Mn3PtCu2Sb3 (P3m1)

This crystal was built from Mn3PtNi2Sb3 (P3m1; itself made from NiMnSb by substitution) by replacing Ni by Cu.

The geometry is from PBEsol (VASP, 500 eV cutoff) under symmetry constraints. Single-point runs followed with r2SCAN (our DFT code). Values from the machine-learned potential PET-OMat-S follow a separate relaxation.

Computing times, on virtual CPUs of a shared Intel Xeon (Granite Rapids) server
Method | k-points | One run
PBEsol (VASP) | 9×9×3 | not given
r2SCAN (our DFT code) | 9×9×3 | 6.7 min on 1 CPU
PET-OMat-S | n/a | under 1 s on 1 CPU
One run is the wall time to compute the 9-atom cell from scratch, at fixed geometry with those k-points, plus any analysis of its bands, orbitals and charges, which differs between methods.

The density of states is a broadened average over interpolated bands, and can be 20% or more from the value at the Fermi level itself. The formation energy's elemental references include antiferromagnetic fcc Mn. The spins were started parallel, and another order may lie lower.

Property | PBEsol | PET-OMat-S | r2SCAN
Formation energy (eV/atom) | 0.005 | −0.071 | n/a
Spin moment per atom (μB) | 1.43 | n/a | 1.51
Volume per atom (Å³) | 18.43 | 19.50 | n/a
Bulk modulus (GPa) | n/a | 80 | n/a
Density of states at E_F (states/eV per atom) | 0.40 | n/a | 0.27

It has no band gap in PBEsol.

At 0 K, PET-OMat-S finds no imaginary vibration in a supercell of 36 atoms.

The crystal is trigonal, P3m1 (No. 156), with a = 4.278 Å, c = 10.462 Å. Its sites are Mn 1c (2/3, 1/3, 0.0781), 1b (1/3, 2/3, 0.4226), 1a (0, 0, 3/4); Cu 1a (0, 0, 0.9964), 1b (1/3, 2/3, 0.6703); Sb 1a (0, 0, 0.2424), 1c (2/3, 1/3, 0.5892), 1b (1/3, 2/3, 0.9180); Pt 1c (2/3, 1/3, 0.3330).